Computed properties of ThCo2 (Fd-3m)

This crystal was modelled from ThIr2 (Fd-3m) by replacing Ir by Co.

We optimised the atoms and lattice with plane-wave PBEsol, keeping the symmetry. For comparison we relaxed it with the machine-learned potential SevenNet-0 and r2SCAN.

Computing times, on virtual CPUs of a shared Intel Xeon (Granite Rapids) server
Method | k-points | One run
PBEsol | 8×8×8 | 33 s on 1 CPU
r2SCAN | 8×8×8 | 37 s on 1 CPU
SevenNet-0 | n/a | under 1 s on 1 CPU
One run is the wall time to compute the 6-atom cell from scratch, at fixed geometry with those k-points, plus any analysis of its bands, orbitals and charges, which differs between methods.

The properties listed below are for a state with no moment on Co. The density of states is a broadened average over interpolated bands, and can be 20% or more from the value at the Fermi level itself.

The crystal is cubic (Fd-3m). Its primitive cell in fractional coordinates:
a, b, c = 5.03, 5.03, 5.03 Å; α, β, γ = 60°, 60°, 60°
Co 0.625 0.625 0.125
Co 0.625 0.125 0.625
Co 0.625 0.625 0.625
Co 0.125 0.625 0.625
Th 0 0 0
Th 0.25 0.25 0.25

At 0 K, PBEsol finds no imaginary vibration at the zone centre, though SevenNet-0 finds almost no stiffness against one strain.

Property | Method and value
Formation energy (eV/atom) | PBEsol gives −0.244, SevenNet-0 gives −0.239, r2SCAN gives 0.001
Volume per atom (Å³) | PBEsol gives 15.00, SevenNet-0 gives 16.11, r2SCAN gives 15.37
Bulk modulus (GPa) | PBEsol gives 164, r2SCAN gives 155
Density of states at E_F (states/eV per atom) | PBEsol gives 1.18, r2SCAN gives 1.16
Shear modulus (GPa) | PBEsol gives 43, r2SCAN gives 38
Debye temperature from elasticity (K) | PBEsol gives 248, r2SCAN gives 234
Highest phonon at Γ (cm⁻¹) | PBEsol gives 254, SevenNet-0 gives 191, r2SCAN gives 245

It has no band gap in PBEsol, and the states at the Fermi level are mainly Co d.